Relaxed structures: TiB2

The amount of Nb in TiB2 was varied, by putting it in place of one Ti atom in cells of 72, 48 and 24 atoms. In each cell the atoms and the lattice relaxed.

TiB2 (P6/mmm), relaxed in BEEF-vdW (VASP):
{"group": "P6/mmm", "cell": {"a": 3.031, "c": 3.221}, "sites": [["B", "2d", "1/3", "2/3", 0.5], ["Ti", "1a", 0, 0, 0]]}

TiB2 (P6/mmm), relaxed in LDA (Quantum ESPRESSO):
{"group": "P6/mmm", "cell": {"a": 2.997, "c": 3.161}, "sites": [["B", "2d", "1/3", "2/3", 0.5], ["Ti", "1a", 0, 0, 0]]}

TiB2 (P6/mmm), relaxed in TPSS (VASP):
{"group": "P6/mmm", "cell": {"a": 3.025, "c": 3.202}, "sites": [["B", "2d", "1/3", "2/3", 0.5], ["Ti", "1a", 0, 0, 0]]}

Nb substituting for Ti in TiB2 (P6/mmm), 4.17% Nb, relaxed in r2SCAN (our DFT code):
{"group": "R-3m", "cell": {"a": 10.493, "c": 19.349}, "sites": [["B", "36i", 0, 0.3338, 0.0834], ["B", "36i", 0, 0.1678, 0.0845], ["B", "36i", 0, 0.1666, 0.4166], ["B", "36i", 0, 0.1666, 0.2501], ["Nb", "3a", 0, 0, 0], ["Ti", "3b", 0, 0, 0.5], ["Ti", "6c", 0, 0, 0.1668], ["Ti", "6c", 0, 0, 0.3334], ["Ti", "9d", 0, 0.5, 0.5], ["Ti", "9e", 0, 0.5, 0], ["Ti", "18h", 0.0001, 0.5001, 0.3333], ["Ti", "18h", 0.0003, 0.5002, 0.1665]]}

Nb substituting for Ti in TiB2 (P6/mmm), 4.17% Nb, relaxed in PBEsol (our DFT code):
{"group": "R-3m", "cell": {"a": 10.467, "c": 19.126}, "sites": [["B", "36i", 0, 0.1665, 0.4166], ["B", "36i", 0, 0.1678, 0.0845], ["B", "36i", 0, 0.3338, 0.0834], ["B", "36i", 0, 0.1666, 0.2501], ["Nb", "3a", 0, 0, 0], ["Ti", "3b", 0, 0, 0.5], ["Ti", "6c", 0, 0, 0.1668], ["Ti", "6c", 0, 0, 0.3334], ["Ti", "9d", 0, 0.5, 0.5], ["Ti", "9e", 0, 0.5, 0], ["Ti", "18h", 0.0001, 0.5001, 0.3333], ["Ti", "18h", 0.0004, 0.5002, 0.1665]]}

Nb substituting for Ti in TiB2 (P6/mmm), 4.17% Nb, relaxed in BEEF-vdW (VASP):
{"group": "R-3m", "cell": {"a": 10.51, "c": 19.347}, "sites": [["B", "36i", 0, 0.1666, 0.4166], ["B", "36i", 0, 0.3338, 0.0834], ["B", "36i", 0, 0.1678, 0.0845], ["B", "36i", 0, 0.1666, 0.2501], ["Nb", "3a", 0, 0, 0], ["Ti", "3b", 0, 0, 0.5], ["Ti", "6c", 0, 0, 0.1668], ["Ti", "6c", 0, 0, 0.3334], ["Ti", "9d", 0, 0.5, 0.5], ["Ti", "9e", 0, 0.5, 0], ["Ti", "18h", 0.0002, 0.5001, 0.3333], ["Ti", "18h", 0.0003, 0.5002, 0.1665]]}

Nb substituting for Ti in TiB2 (P6/mmm), 4.17% Nb, relaxed in HSE06 (our DFT code):
{"group": "R-3m", "cell": {"a": 10.458, "c": 19.21}, "sites": [["B", "36i", 0, 0.3338, 0.0834], ["B", "36i", 0, 0.1678, 0.0845], ["B", "36i", 0, 0.1666, 0.4167], ["B", "36i", 0, 0.1666, 0.2501], ["Nb", "3a", 0, 0, 0], ["Ti", "3b", 0, 0, 0.5], ["Ti", "6c", 0, 0, 0.1668], ["Ti", "6c", 0, 0, 0.3334], ["Ti", "9d", 0, 0.5, 0.5], ["Ti", "9e", 0, 0.5, 0], ["Ti", "18h", 0.0002, 0.5001, 0.3333], ["Ti", "18h", 0.0003, 0.5002, 0.1665]]}

Nb substituting for Ti in TiB2 (P6/mmm), 6.25% Nb, relaxed in r2SCAN (our DFT code):
{"group": "Fmmm", "cell": {"a": 10.496, "b": 12.124, "c": 12.91}, "sites": [["B", "16n", 0.1663, 0, 0.375], ["B", "16n", 0.1678, 0, 0.1266], ["B", "32p", 0.0832, 0.125, 0.3751], ["B", "32p", 0.0838, 0.1258, 0.1266], ["B", "32p", 0.1668, 0.2497, 0.375], ["Nb", "4a", 0, 0, 0], ["Ti", "4b", 0, 0, 0.5], ["Ti", "8c", 0, 0.25, 0.25], ["Ti", "8h", 0, 0.2499, 0.5], ["Ti", "8i", 0, 0, 0.2501], ["Ti", "16k", 0.25, 0.1251, 0.25], ["Ti", "16o", 0.2499, 0.125, 0.5]]}

Nb substituting for Ti in TiB2 (P6/mmm), 6.25% Nb, relaxed in PBEsol (our DFT code):
{"group": "Fmmm", "cell": {"a": 10.471, "b": 12.094, "c": 12.761}, "sites": [["B", "16n", 0.1663, 0, 0.375], ["B", "16n", 0.1678, 0, 0.1266], ["B", "32p", 0.0832, 0.125, 0.3751], ["B", "32p", 0.0838, 0.1258, 0.1266], ["B", "32p", 0.1668, 0.2497, 0.375], ["Nb", "4a", 0, 0, 0], ["Ti", "4b", 0, 0, 0.5], ["Ti", "8c", 0, 0.25, 0.25], ["Ti", "8h", 0, 0.2499, 0.5], ["Ti", "8i", 0, 0, 0.2502], ["Ti", "16k", 0.25, 0.1252, 0.25], ["Ti", "16o", 0.2499, 0.125, 0.5]]}

Nb substituting for Ti in TiB2 (P6/mmm), 6.25% Nb, relaxed in BEEF-vdW (VASP):
{"group": "Fmmm", "cell": {"a": 10.515, "b": 12.144, "c": 12.91}, "sites": [["B", "16n", 0.1663, 0, 0.375], ["B", "16n", 0.1678, 0, 0.1266], ["B", "32p", 0.0832, 0.125, 0.3751], ["B", "32p", 0.0838, 0.1258, 0.1266], ["B", "32p", 0.1668, 0.2497, 0.375], ["Nb", "4a", 0, 0, 0], ["Ti", "4b", 0, 0, 0.5], ["Ti", "8c", 0, 0.25, 0.25], ["Ti", "8h", 0, 0.2499, 0.5], ["Ti", "8i", 0, 0, 0.2501], ["Ti", "16k", 0.25, 0.1252, 0.25], ["Ti", "16o", 0.2499, 0.125, 0.5]]}

Nb substituting for Ti in TiB2 (P6/mmm), 6.25% Nb, relaxed in HSE06 (our DFT code):
{"group": "Fmmm", "cell": {"a": 10.46, "b": 12.085, "c": 12.816}, "sites": [["B", "16n", 0.1663, 0, 0.375], ["B", "16n", 0.1678, 0, 0.1267], ["B", "32p", 0.0832, 0.125, 0.3751], ["B", "32p", 0.0838, 0.1258, 0.1267], ["B", "32p", 0.1668, 0.2497, 0.375], ["Nb", "4a", 0, 0, 0], ["Ti", "4b", 0, 0, 0.5], ["Ti", "8c", 0, 0.25, 0.25], ["Ti", "8h", 0, 0.2499, 0.5], ["Ti", "8i", 0, 0, 0.2501], ["Ti", "16k", 0.25, 0.1251, 0.25], ["Ti", "16o", 0.2498, 0.1251, 0.5]]}

Nb substituting for Ti in TiB2 (P6/mmm), 12.5% Nb, relaxed in r2SCAN (our DFT code):
{"group": "P6/mmm", "cell": {"a": 6.07, "c": 6.47}, "sites": [["B", "4h", "1/3", "2/3", 0.2503], ["B", "12o", 0.1675, 0.3351, 0.253], ["Nb", "1a", 0, 0, 0], ["Ti", "1b", 0, 0, 0.5], ["Ti", "3f", 0, 0.5, 0], ["Ti", "3g", 0, 0.5, 0.5]]}

Nb substituting for Ti in TiB2 (P6/mmm), 12.5% Nb, relaxed in PBEsol (our DFT code):
{"group": "P6/mmm", "cell": {"a": 6.055, "c": 6.398}, "sites": [["B", "4h", "1/3", "2/3", 0.2503], ["B", "12o", 0.1675, 0.3351, 0.253], ["Nb", "1a", 0, 0, 0], ["Ti", "1b", 0, 0, 0.5], ["Ti", "3f", 0, 0.5, 0], ["Ti", "3g", 0, 0.5, 0.5]]}

Nb substituting for Ti in TiB2 (P6/mmm), 12.5% Nb, relaxed in BEEF-vdW (VASP):
{"group": "P6/mmm", "cell": {"a": 6.081, "c": 6.47}, "sites": [["B", "4h", "1/3", "2/3", 0.2503], ["B", "12o", 0.1675, 0.3351, 0.253], ["Nb", "1a", 0, 0, 0], ["Ti", "1b", 0, 0, 0.5], ["Ti", "3f", 0, 0.5, 0], ["Ti", "3g", 0, 0.5, 0.5]]}

Nb substituting for Ti in TiB2 (P6/mmm), 12.5% Nb, relaxed in LDA (Quantum ESPRESSO):
{"group": "P6/mmm", "cell": {"a": 6.015, "c": 6.351}, "sites": [["B", "4h", "1/3", "2/3", 0.2503], ["B", "12o", 0.1676, 0.3351, 0.2531], ["Nb", "1a", 0, 0, 0], ["Ti", "1b", 0, 0, 0.5], ["Ti", "3f", 0, 0.5, 0], ["Ti", "3g", 0, 0.5, 0.5]]}

Nb substituting for Ti in TiB2 (P6/mmm), 12.5% Nb, relaxed in TPSS (VASP):
{"group": "P6/mmm", "cell": {"a": 6.072, "c": 6.438}, "sites": [["B", "4h", "1/3", "2/3", 0.2503], ["B", "12o", 0.1677, 0.3354, 0.2535], ["Nb", "1a", 0, 0, 0], ["Ti", "1b", 0, 0, 0.5], ["Ti", "3f", 0, 0.5, 0], ["Ti", "3g", 0, 0.5, 0.5]]}

Nb substituting for Ti in TiB2 (P6/mmm), 12.5% Nb, relaxed in HSE06 (our DFT code):
{"group": "P6/mmm", "cell": {"a": 6.05, "c": 6.424}, "sites": [["B", "4h", "1/3", "2/3", 0.2502], ["B", "12o", 0.1675, 0.335, 0.253], ["Nb", "1a", 0, 0, 0], ["Ti", "1b", 0, 0, 0.5], ["Ti", "3f", 0, 0.5, 0], ["Ti", "3g", 0, 0.5, 0.5]]}
